Crystal record: NiWMo (I4mm)

This crystal was modelled from TiWMo (I4mm; itself made from W by substitution) by replacing Ti by Ni.

Method
We optimised the atoms and lattice with plane-wave PBE in VASP, keeping the symmetry.

Computing times, on virtual CPUs of a shared server
Method | k-points | One run
PBE (VASP) | 12×12×12 | 2 min on 1 CPU
LAK (VASP) | 12×12×12 | 6.2 min on 2 CPUs
One run is the wall time to compute the 3-atom cell from scratch, at fixed geometry with those k-points, plus any analysis of its bands, orbitals and charges, which differs between methods.

A machine-learned potential finds that this structure, once disturbed, distorts and gains at least 42 meV per atom. The density of states is a broadened average over interpolated bands, and can be 20% or more from the value at the Fermi level itself. The properties listed below are for a state with no moment on Ni. The Fermi velocity is from interpolated bands, which at times puts it 10 to 20% too low.

Structure
The crystal is tetragonal (I4mm). Its primitive cell in extended XYZ format, in Å:
3
Lattice="-3.2178 0 0 0 3.2178 0 1.6089 -1.6089 -4.2035" pbc="T T T"
Ni -1.609 1.609 -4.193
Mo -1.609 1.609 -1.412
W 0 0 -2.802

Properties
Property | PBE
Formation energy (eV/atom) | 0.237
Volume per atom (Å³) | 14.51
Density of states at E_F (states/eV per atom) | 1.46
Mean Fermi velocity (10⁵ m/s) | 2.0

It has no band gap in PBE, and the states at the Fermi level are mainly Ni d, Mo d and W d. The machine-learned potential SevenNet-0 has no result, as it relaxes the crystal to another structure. The force field EAM has no result, as it relaxes the crystal to another structure.

Stability
In PBE it is unstable against its elements.